Relaxed structures: TaSe2

In TaSe2, one Ta atom in 8 was replaced by V or Bi. All runs used one cell of 24 atoms, in which the atoms and the lattice relaxed.

V substituting for Ta in TaSe2 (P63/mmc), 1 in 8, spin-polarized, relaxed in PBE+D3(BJ) (VASP):
{"group": "P-6m2", "cell": {"a": 6.826, "c": 12.663}, "sites": [["Se", "2g", 0, 0, 0.1321], ["Se", "2h", "1/3", "2/3", 0.3696], ["Se", "6n", 0.0004, 0.5002, 0.1336], ["Se", "6n", 0.3252, 0.1626, 0.3687], ["Ta", "1c", "1/3", "2/3", 0], ["Ta", "3j", 0.336, 0.168, 0], ["Ta", "3k", 0.5036, 0.0073, 0.5], ["V", "1b", 0, 0, 0.5]]}

V substituting for Ta in TaSe2 (P63/mmc), 1 in 8, spin-polarized, relaxed in LDA (our DFT code) (doubtful):
{"group": "P-6m2", "cell": {"a": 6.755, "c": 12.555}, "sites": [["Se", "2g", 0, 0, 0.1315], ["Se", "2h", "1/3", "2/3", 0.3709], ["Se", "6n", 0.0004, 0.5002, 0.1331], ["Se", "6n", 0.3219, 0.1609, 0.3699], ["Ta", "1c", "1/3", "2/3", 0], ["Ta", "3j", 0.3362, 0.1681, 0], ["Ta", "3k", 0.5046, 0.0091, 0.5], ["V", "1b", 0, 0, 0.5]]}

Bi substituting for Ta in TaSe2 (P63/mmc), 1 in 8, relaxed in PBE+D3(BJ) (VASP):
{"group": "P-6m2", "cell": {"a": 6.982, "c": 12.712}, "sites": [["Bi", "1b", 0, 0, 0.5], ["Se", "2g", 0, 0, 0.1304], ["Se", "2h", "1/3", "2/3", 0.3738], ["Se", "6n", 0.0008, 0.5004, 0.1307], ["Se", "6n", 0.3618, 0.1809, 0.3604], ["Ta", "1c", "1/3", "2/3", 0], ["Ta", "3j", 0.3348, 0.1674, 0], ["Ta", "3k", 0.5083, 0.0166, 0.5]]}

Bi substituting for Ta in TaSe2 (P63/mmc), 1 in 8, relaxed in LDA (our DFT code):
{"group": "P-6m2", "cell": {"a": 6.908, "c": 12.614}, "sites": [["Bi", "1b", 0, 0, 0.5], ["Se", "2g", 0, 0, 0.1285], ["Se", "2h", "1/3", "2/3", 0.3743], ["Se", "6n", 0.0014, 0.5007, 0.1304], ["Se", "6n", 0.3635, 0.1818, 0.3608], ["Ta", "1c", "1/3", "2/3", 0], ["Ta", "3j", 0.3378, 0.1689, 0], ["Ta", "3k", 0.5077, 0.0153, 0.5]]}
